Relaxed structures: TaSiC2

In TaSiC2, every Si atom was replaced by Ti, Zr or Nb. Each began in the structure of TaSiC2, and the atoms and the lattice relaxed within its symmetry.

TaSiC2 (P-4m2), relaxed in PBEsol (our DFT code):
{"group": "P-4m2", "cell": {"a": 3.204, "c": 4.762}, "sites": [["C", "2g", 0, 0.5, 0.2756], ["Si", "1d", 0, 0, 0.5], ["Ta", "1b", 0.5, 0.5, 0]]}

TaTiC2 (P-4m2), relaxed in PBEsol (our DFT code):
{"group": "P-4m2", "cell": {"a": 3.355, "c": 4.729}, "sites": [["C", "2g", 0, 0.5, 0.2517], ["Ta", "1b", 0.5, 0.5, 0], ["Ti", "1d", 0, 0, 0.5]]}

TaTiC2 (P-4m2), relaxed in PBE (VASP):
{"group": "P-4m2", "cell": {"a": 3.386, "c": 4.776}, "sites": [["C", "2g", 0, 0.5, 0.251], ["Ta", "1b", 0.5, 0.5, 0], ["Ti", "1d", 0, 0, 0.5]]}

TaTiC2 (P-4m2), relaxed in r2SCAN (our DFT code):
{"group": "P-4m2", "cell": {"a": 3.373, "c": 4.76}, "sites": [["C", "2g", 0, 0.5, 0.2503], ["Ta", "1b", 0.5, 0.5, 0], ["Ti", "1d", 0, 0, 0.5]]}

TaZrC2 (P-4m2), relaxed in PBEsol (our DFT code):
{"group": "P-4m2", "cell": {"a": 3.462, "c": 4.95}, "sites": [["C", "2g", 0, 0.5, 0.231], ["Ta", "1b", 0.5, 0.5, 0], ["Zr", "1d", 0, 0, 0.5]]}

TaZrC2 (P-4m2), relaxed in PBE (VASP):
{"group": "P-4m2", "cell": {"a": 3.493, "c": 4.994}, "sites": [["C", "2g", 0, 0.5, 0.2311], ["Ta", "1b", 0.5, 0.5, 0], ["Zr", "1d", 0, 0, 0.5]]}

TaZrC2 (P-4m2), relaxed in r2SCAN (our DFT code):
{"group": "P-4m2", "cell": {"a": 3.483, "c": 4.984}, "sites": [["C", "2g", 0, 0.5, 0.2303], ["Ta", "1b", 0.5, 0.5, 0], ["Zr", "1d", 0, 0, 0.5]]}

TaNbC2 (P-4m2), relaxed in PBE (VASP):
{"group": "P-4m2", "cell": {"a": 3.418, "c": 4.836}, "sites": [["C", "2g", 0, 0.5, 0.2493], ["Nb", "1d", 0, 0, 0.5], ["Ta", "1b", 0.5, 0.5, 0]]}

TaNbC2 (P-4m2), relaxed in r2SCAN (our DFT code):
{"group": "P-4m2", "cell": {"a": 3.411, "c": 4.822}, "sites": [["C", "2g", 0, 0.5, 0.2483], ["Nb", "1d", 0, 0, 0.5], ["Ta", "1b", 0.5, 0.5, 0]]}

TaTiC2 (P-4m2), held on the lattice of TaSiC2, relaxed in PBEsol (our DFT code):
{"group": "P-4m2", "cell": {"a": 3.204, "c": 4.762}, "sites": [["C", "2g", 0, 0.5, 0.2547], ["Ta", "1b", 0.5, 0.5, 0], ["Ti", "1d", 0, 0, 0.5]]}

TaTiC2 (P-4m2), held on the lattice of TaSiC2, relaxed in PBE (VASP):
{"group": "P-4m2", "cell": {"a": 3.23, "c": 4.797}, "sites": [["C", "2g", 0, 0.5, 0.2544], ["Ta", "1b", 0.5, 0.5, 0], ["Ti", "1d", 0, 0, 0.5]]}

TaTiC2 (P-4m2), held on the lattice of TaSiC2, relaxed in r2SCAN (our DFT code):
{"group": "P-4m2", "cell": {"a": 3.221, "c": 4.759}, "sites": [["C", "2g", 0, 0.5, 0.2536], ["Ta", "1b", 0.5, 0.5, 0], ["Ti", "1d", 0, 0, 0.5]]}
